Hf3ZrTi4Pd4 (I4mm)

Hf3ZrTi4Pd4 was derived from ZrTiPd (P4/mmm) by replacing 75% of the Zr by Hf in an ordered pattern.

The geometry is from r2SCAN (VASP, 450 eV cutoff) under symmetry constraints. Values from PBEsol (Quantum ESPRESSO) and the machine-learned potential PET-OMat-S follow a separate relaxation.

Computing times, on virtual CPUs of a shared Intel Xeon server
Method | k-points | One run
r2SCAN (VASP) | 8×8×8 | not given
PBEsol (Quantum ESPRESSO) | 8×8×8 | 7 min on 16 CPUs
PET-OMat-S | n/a | under 1 s on 1 CPU
One run is the wall time to compute the 12-atom cell from scratch, at fixed geometry with those k-points, plus any analysis of its bands, orbitals and charges, which differs between methods.

The density of states is a broadened average over interpolated bands, and can be 20% or more from the value at the Fermi level itself.

Property | Method and value
Formation energy (eV/atom) | r2SCAN gives −0.480, PBEsol gives −0.479, PET-OMat-S gives −0.470
Volume per atom (Å³) | r2SCAN gives 17.71, PBEsol gives 17.28, PET-OMat-S gives 17.95
Bulk modulus (GPa) | PET-OMat-S gives 131
Density of states within 0.4 eV of E_F (states/eV per atom) | r2SCAN gives 0.69, PBEsol gives 0.74

It has no band gap in r2SCAN.

At 0 K, PET-OMat-S finds no imaginary vibration in a supercell of 48 atoms.

Tetragonal, I4mm (No. 107), with a = 4.493 Å, c = 21.055 Å
Ti 4b (0, 1/2, 0.0760), 4b (0, 1/2, 0.4256)
Hf 2a (0, 0, 0.1651), 2a (0, 0, 0.6648), 2a (0, 0, 0.3348)
Zr 2a (0, 0, 0.8355)
Pd 2a (0, 0, 0.0002), 2a (0, 0, 0.5006), 4b (0, 1/2, 0.2479)